Relaxed structures: HfSSe

The S and Se atoms of HfSSe were arranged in different patterns on the sites that they share. All patterns used one cell of 12 atoms with 8 of these sites, and the atoms and the lattice relaxed.

HfSSe (P3m1), P3m1 order with 25% unlike pairs, relaxed in PBE+D3(BJ) (VASP):
{"group": "P3m1", "cell": {"a": 3.659, "c": 23.672}, "sites": [["Hf", "1c", "2/3", "1/3", 0.002], ["Hf", "1c", "2/3", "1/3", 0.2535], ["Hf", "1c", "2/3", "1/3", 0.4925], ["Hf", "1c", "2/3", "1/3", 0.752], ["S", "1a", 0, 0, 0.0623], ["S", "1a", 0, 0, 0.3126], ["S", "1b", "1/3", "2/3", 0.4334], ["S", "1b", "1/3", "2/3", 0.9418], ["Se", "1a", 0, 0, 0.5614], ["Se", "1a", 0, 0, 0.8199], ["Se", "1b", "1/3", "2/3", 0.1846], ["Se", "1b", "1/3", "2/3", 0.6841]]}

HfSSe (P3m1), P3m1 order with 25% unlike pairs, relaxed in optB88-vdW (CP2K):
{"group": "P3m1", "cell": {"a": 3.692, "c": 23.985}, "sites": [["Hf", "1c", "2/3", "1/3", 0.0019], ["Hf", "1c", "2/3", "1/3", 0.2536], ["Hf", "1c", "2/3", "1/3", 0.4913], ["Hf", "1c", "2/3", "1/3", 0.7533], ["S", "1a", 0, 0, 0.0608], ["S", "1a", 0, 0, 0.3115], ["S", "1b", "1/3", "2/3", 0.4334], ["S", "1b", "1/3", "2/3", 0.943], ["Se", "1a", 0, 0, 0.559], ["Se", "1a", 0, 0, 0.82], ["Se", "1b", "1/3", "2/3", 0.1858], ["Se", "1b", "1/3", "2/3", 0.6865]]}

HfSSe (P3m1), P3m1 order with 50% unlike pairs, relaxed in optB88-vdW (CP2K):
{"group": "P3m1", "cell": {"a": 3.692, "c": 5.997}, "sites": [["Hf", "1b", "1/3", "2/3", 0.994], ["S", "1c", "2/3", "1/3", 0.7624], ["Se", "1a", 0, 0, 0.2646]]}

HfSSe (P-3m1), P-3m1 order with 38% unlike pairs, relaxed in optB88-vdW (CP2K):
{"group": "P-3m1", "cell": {"a": 3.692, "c": 23.999}, "sites": [["Hf", "2c", 0, 0, 0.1185], ["Hf", "2c", 0, 0, 0.3682], ["S", "2d", "1/3", "2/3", 0.6896], ["S", "2d", "1/3", "2/3", 0.9393], ["Se", "2d", "1/3", "2/3", 0.1861], ["Se", "2d", "1/3", "2/3", 0.4358]]}

HfSSe (P-3m1), P-3m1 order with 25% unlike pairs, relaxed in PBE+D3(BJ) (VASP):
{"group": "P-3m1", "cell": {"a": 3.659, "c": 11.835}, "sites": [["Hf", "2c", 0, 0, 0.239], ["S", "2d", "1/3", "2/3", 0.8792], ["Se", "2d", "1/3", "2/3", 0.3768]]}

HfSSe (P-3m1), P-3m1 order with 25% unlike pairs, relaxed in optB88-vdW (CP2K):
{"group": "P-3m1", "cell": {"a": 3.691, "c": 11.995}, "sites": [["Hf", "2c", 0, 0, 0.2634], ["S", "2d", "1/3", "2/3", 0.6209], ["Se", "2d", "1/3", "2/3", 0.128]]}
